Relaxed structures: Sc2TiO5

In Sc2TiO5, every Sc atom was replaced by Al, In or Lu. Each began in the structure of Sc2TiO5, and the atoms and the lattice relaxed within its symmetry.

In2TiO5 (Cmcm), relaxed in PBEsol:
{"group": "Cmcm", "cell": {"a": 3.889, "b": 10.633, "c": 10.307}, "sites": [["In", "8f", 0, 0.1407, 0.5681], ["O", "4c", 0, 0.2726, 0.75], ["O", "8f", 0, 0.0497, 0.1225], ["O", "8f", 0, 0.2963, 0.0898], ["Ti", "4c", 0, 0.1709, 0.25]]}

Lu2TiO5 (Cmcm), relaxed in r2SCAN:
{"group": "Cmcm", "cell": {"a": 4.001, "b": 10.754, "c": 10.311}, "sites": [["Lu", "8f", 0, 0.1428, 0.5691], ["O", "4c", 0, 0.2734, 0.75], ["O", "8f", 0, 0.0502, 0.1226], ["O", "8f", 0, 0.292, 0.0904], ["Ti", "4c", 0, 0.1723, 0.25]]}

Lu2TiO5 (Cmcm), relaxed in PBEsol:
{"group": "Cmcm", "cell": {"a": 3.987, "b": 10.725, "c": 10.265}, "sites": [["Lu", "8f", 0, 0.1428, 0.5687], ["O", "4c", 0, 0.273, 0.75], ["O", "8f", 0, 0.05, 0.1227], ["O", "8f", 0, 0.2918, 0.09], ["Ti", "4c", 0, 0.1729, 0.25]]}

Al2TiO5 (Cmcm), held on the lattice of Sc2TiO5, relaxed in r2SCAN:
{"group": "Cmcm", "cell": {"a": 3.872, "b": 10.257, "c": 10.063}, "sites": [["Al", "8f", 0, 0.1458, 0.5509], ["O", "4c", 0, 0.2509, 0.75], ["O", "8f", 0, 0.0466, 0.1144], ["O", "8f", 0, 0.3031, 0.0668], ["Ti", "4c", 0, 0.1733, 0.25]]}

Al2TiO5 (Cmcm), held on the lattice of Sc2TiO5, relaxed in PBEsol:
{"group": "Cmcm", "cell": {"a": 3.858, "b": 10.223, "c": 10.012}, "sites": [["Al", "8f", 0, 0.1452, 0.5528], ["O", "4c", 0, 0.249, 0.75], ["O", "8f", 0, 0.0462, 0.1152], ["O", "8f", 0, 0.303, 0.0679], ["Ti", "4c", 0, 0.1747, 0.25]]}
